Relaxed structures: YCu2In

In YCu2In, every In atom was replaced by Sn or Pb. Each began in the structure of YCu2In, and the atoms and the lattice relaxed within its symmetry.

YCu2Pb (Fm-3m), relaxed in LDA (ABINIT):
{"group": "Fm-3m", "cell": {"a": 6.577}, "sites": [["Cu", "8c", 0.25, 0.25, 0.25], ["Pb", "4a", 0, 0, 0], ["Y", "4b", 0, 0, 0.5]]}

YCu2Pb (Fm-3m), relaxed in r2SCAN (GPAW):
{"group": "Fm-3m", "cell": {"a": 6.711}, "sites": [["Cu", "8c", 0.25, 0.25, 0.25], ["Pb", "4a", 0, 0, 0], ["Y", "4b", 0, 0, 0.5]]}
